Mg4TbNi (P-62m)

The starting structure is that of Mg4LaCu (P-62m), with La replaced by Tb, and Cu replaced by Ni.

Method
VASP relaxed the atoms and the lattice in PBE, with PBE PAW potentials (Mg, Ni_pv, Tb_3), a 520 eV cutoff, Gaussian smearing of 0.1 eV and 3×3×6 k-points along the computed cell's own vectors. The spins are collinear and spin–orbit coupling is left out, so no moment has an orbital part. An atom's moment is the part within a sphere round it, so the atoms' moments needn't add up to the cell's.

Computing times, on virtual CPUs of a shared server
Method | k-points | Work | Runs | Total CPU time
PBE (VASP) | 3×3×6 | 1 cell of 18 atoms, relaxed | 4 | 58 min
A total includes any relaxation, mostly from another method's geometry, and further runs for band edges, spin states, other properties or references, whose cells and meshes can differ.

The 4f electrons of Tb are frozen in the core, as in Tb³⁺, so no computed moment includes theirs. By Hund's rules the free ion has 9 μB, from spin and orbit together, and a crystal's field can lower that. The PBE formation energy is against the pure elements, each relaxed by the same method, and has no fitted corrections. In a test on known compounds, such values lay typically 0.05 eV per atom from measured enthalpies, and over 0.18 in one case of ten. It doesn't show whether the crystal is stable against other compounds.

Structure
The crystal is hexagonal (P-62m). Its 18-atom cell in POSCAR format:
Mg4TbNi
1.0
10.1108 0 0
-5.0554 8.7562 0
0 0 4.3345
Mg Ni Tb
12 3 3
Direct
0.5169 0.8111 0.5
0.2942 0.4831 0.5
0.4831 0.2942 0.5
0.7058 0.1889 0.5
0.8334 0.8334 0.5
0 0.1666 0.5
0.1666 0 0.5
0.1889 0.7058 0.5
0 0.747 0
0.8111 0.5169 0.5
0.253 0.253 0
0.747 0 0
0 0 0
0.6667 0.3333 0
0.3333 0.6667 0
0 0.4141 0
0.4141 0 0
0.5859 0.5859 0

Spin moments in μB, without the 4f electrons of Tb, in the same order of atoms:
PBE: 0.00 0.00 0.00 0.00 0.00 0.00 0.00 0.00 0.00 0.00 0.00 0.00 0.00 0.00 0.00 0.00 0.00 0.00

Results
Net spin moment of the 18-atom cell, without the 4f electrons of Tb: PBE gives 0.00 μB
Formation energy: PBE gives −0.140 eV/atom
Volume: PBE gives 21.32 Å³ per atom

In PBE the state given has no atom with a moment of 0.1 μB or more, and no gap or one of under 0.1 eV. Its spins started with sizes of 1.5 μB on Ni. The crystal was first relaxed from a start with parallel spins, and one other pattern of signs was then tried at that geometry. That ended with much the same moments as the first. An order that wasn't tried may lie lower. The relaxation kept the symmetry of the atoms and their starting spins. Any distortions of under 0.02 Å were then averaged out.